KNiIn4 (Pmma)

The starting structure is that of BaIrIn4 (Pmma), with Ir replaced by Ni, and Ba replaced by K.

VASP relaxed the atoms and the lattice in PBE, with PBE PAW potentials (K_sv, Ni_pv, In_d), a 520 eV cutoff, Gaussian smearing of 0.1 eV and 3×6×3 k-points along the computed cell's own vectors. The spins are collinear and spin–orbit coupling is left out, so no moment has an orbital part. An atom's moment is the part within a sphere round it, so the atoms' moments needn't add up to the cell's.

Computing times, on virtual CPUs of a shared Intel Xeon server
Method | k-points | Work | Runs | Total CPU time
PBE (VASP) | 3×6×3 | 1 cell of 12 atoms, relaxed | 10 | 7.9 h
A total includes any relaxation, mostly from another method's geometry, and further runs for band edges, spin states, other properties or references, whose cells and meshes can differ.

The PBE formation energy is against the pure elements, each relaxed by the same method, and has no fitted corrections. In a test on known compounds, such values lay typically 0.05 eV per atom from measured enthalpies, and over 0.18 in one case of ten. It doesn't show whether the crystal is stable against other compounds.

The crystal is orthorhombic (Pmma). Its 12-atom cell in JSON:
{"lattice_angstrom": [[8.8566, 0.0, 0.0], [0.0, 4.1065, 0.0], [0.0, 0.0, 8.4584]], "species": ["K", "K", "Ni", "Ni", "In", "In", "In", "In", "In", "In", "In", "In"], "fractional": [[0.25, 0.0, 0.5885], [0.75, 0.0, 0.4115], [0.75, 0.0, 0.8397], [0.25, 0.0, 0.1603], [0.25, 0.5, 0.9309], [0.75, 0.5, 0.0691], [0.5714, 0.5, 0.7113], [0.4286, 0.5, 0.2887], [0.0, 0.0, 0.0], [0.9286, 0.5, 0.7113], [0.0714, 0.5, 0.2887], [0.5, 0.0, 0.0]]}

Spin moments in μB, in the same order of atoms:
PBE: 0.00 0.00 0.00 0.00 0.00 0.00 0.00 0.00 0.00 0.00 0.00 0.00

Net spin moment of the 12-atom cell: PBE gives 0.00 μB
Formation energy: PBE gives −0.113 eV/atom
Volume: PBE gives 25.64 Å³ per atom

In PBE the state given has no atom with a moment of 0.1 μB or more, and no gap or one of under 0.1 eV. Its spins started with sizes of 1.5 μB on Ni. The crystal was first relaxed from a start with parallel spins, and two other patterns of signs were then tried at that geometry. Both ended with much the same moments as the first. An order that wasn't tried may lie lower. The relaxation kept the symmetry of the atoms and their starting spins. Any distortions of under 0.02 Å were then averaged out.